Relaxed structures: Fe2Pd5Au

One point defect at a time was put into Fe2Pd5Au: Pd-on-Fe antisite; Au-on-Pd antisite (site 3 of 3). The perfect cell has 32 atoms. Its lattice was held, and the atoms relaxed.

Fe2Pd5Au (Pbam), spin-polarized, relaxed in PBEsol:
{"group": "Pbam", "cell": {"a": 5.454, "b": 10.905, "c": 3.856}, "sites": [["Au", "2d", 0, 0.5, 0.5], ["Fe", "4g", 0.24, 0.1287, 0], ["Pd", "2b", 0, 0, 0.5], ["Pd", "4g", 0.249, 0.3738, 0], ["Pd", "4h", 0.0052, 0.7509, 0.5]]}

A neutral Pd-on-Fe antisite in Fe2Pd5Au (Pbam), 32-atom cell, spin-polarized, relaxed in PBEsol:
32
Lattice="-5.4535 0 -3.8563 5.4535 0 -3.8563 0 -10.9049 0" pbc="T T T"
Pd -0.033 -8.166 -5.767
Pd 2.723 -8.139 -5.756
Au -0.006 -5.447 -5.782
Pd 2.722 -5.437 -5.77
Pd -2.701 -2.741 -5.788
Pd 0.026 -2.728 -5.773
Pd -0.023 -0.028 -5.753
Au 2.724 -0.012 -5.775
Pd -4.116 -9.528 -3.856
Pd -1.337 -9.523 -3.856
Fe 1.315 -9.497 -3.856
Pd 4.055 -9.538 -3.856
Fe -1.402 -6.881 -3.856
Fe 4.032 -6.876 -3.856
Pd -4.081 -6.779 -3.856
Pd 1.355 -6.811 -3.856
Fe -4.037 -4.058 -3.856
Pd -1.37 -4.078 -3.856
Pd 4.101 -4.065 -3.856
Fe 1.419 -4.05 -3.856
Pd -4.097 -1.424 -3.856
Fe -1.303 -1.383 -3.856
Pd 1.372 -1.395 -3.856
Fe 4.138 -1.385 -3.856
Pd 2.723 -8.139 -1.957
Pd -0.023 -0.028 -1.96
Pd -0.033 -8.166 -1.946
Au -0.006 -5.447 -1.931
Pd 2.722 -5.437 -1.943
Pd -2.701 -2.741 -1.925
Pd 0.026 -2.728 -1.94
Au 2.724 -0.012 -1.938

A neutral Au-on-Pd antisite (site 3 of 3) in Fe2Pd5Au (Pbam), 32-atom cell, spin-polarized, relaxed in PBEsol:
32
Lattice="-5.4535 0 -3.8563 5.4535 0 -3.8563 0 -10.9049 0" pbc="T T T"
Pd -0.01 -10.891 -5.785
Au 2.713 -10.894 -5.785
Pd -0.027 -8.195 -5.785
Pd 2.698 -8.163 -5.785
Pd -2.721 -5.456 -5.785
Au 0.003 -5.478 -5.785
Pd -2.706 -2.735 -5.785
Au 0.031 -2.715 -5.785
Fe -4.149 -9.497 -3.859
Pd -1.375 -9.527 -3.855
Fe 1.305 -9.497 -3.854
Pd 4.079 -9.527 -3.858
Fe -1.416 -6.86 -3.853
Fe 4.038 -6.86 -3.86
Pd -4.092 -6.831 -3.858
Pd 1.362 -6.831 -3.855
Fe -4.011 -4.073 -3.884
Pd 4.098 -4.086 -3.865
Pd -4.081 -1.367 -3.868
Fe 4.122 -1.379 -3.888
Pd -1.355 -4.086 -3.848
Fe 1.442 -4.073 -3.828
Fe -1.332 -1.379 -3.824
Pd 1.373 -1.367 -3.845
Pd -0.009 -10.904 -1.928
Au 2.722 -10.898 -1.928
Pd -0.028 -8.191 -1.928
Pd 2.702 -8.167 -1.928
Pd -2.726 -5.452 -1.928
Au 0.004 -5.459 -1.928
Pd -2.685 -2.733 -1.928
Pd 0.032 -2.719 -1.928
